Relaxed structures: LaMnRuSi2

A uniaxial stress strained LaMnRuSi2 along [100]. Positive strain is tensile. The atoms and the rest of the lattice relaxed, so that the only stress is the imposed one.

LaMnRuSi2 (I-4m2), -1.5% uniaxial strain along [100], spin-polarized, relaxed in PBEsol (GPAW):
{"group": "Imm2", "cell": {"a": 4.001, "b": 4.08, "c": 10.421}, "sites": [["La", "2a", 0, 0, 0], ["Mn", "2b", 0, 0.5, 0.7485], ["Ru", "2b", 0, 0.5, 0.2513], ["Si", "2a", 0, 0, 0.3731], ["Si", "2a", 0, 0, 0.627]]}

LaMnRuSi2 (I-4m2), +1.5% uniaxial strain along [100], spin-polarized, relaxed in PBEsol (GPAW):
{"group": "Imm2", "cell": {"a": 4.046, "b": 4.123, "c": 10.299}, "sites": [["La", "2a", 0, 0, 0], ["Mn", "2b", 0, 0.5, 0.7485], ["Ru", "2b", 0, 0.5, 0.2513], ["Si", "2a", 0, 0, 0.3724], ["Si", "2a", 0, 0, 0.6278]]}

LaMnRuSi2 (I-4m2), +3% uniaxial strain along [100], spin-polarized, relaxed in PBEsol (GPAW):
{"group": "Imm2", "cell": {"a": 4.031, "b": 4.184, "c": 10.233}, "sites": [["La", "2a", 0, 0, 0.9999], ["Mn", "2b", 0, 0.5, 0.747], ["Ru", "2b", 0, 0.5, 0.2526], ["Si", "2a", 0, 0, 0.3721], ["Si", "2a", 0, 0, 0.6284]]}

LaMnRuSi2 (I-4m2), +3% uniaxial strain along [100], other dimensions held, spin-polarized, relaxed in PBEsol (GPAW):
{"group": "Imm2", "cell": {"a": 4.062, "b": 4.184, "c": 10.362}, "sites": [["La", "2a", 0, 0, 0.9999], ["Mn", "2b", 0, 0.5, 0.7478], ["Ru", "2b", 0, 0.5, 0.252], ["Si", "2a", 0, 0, 0.3712], ["Si", "2a", 0, 0, 0.6291]]}
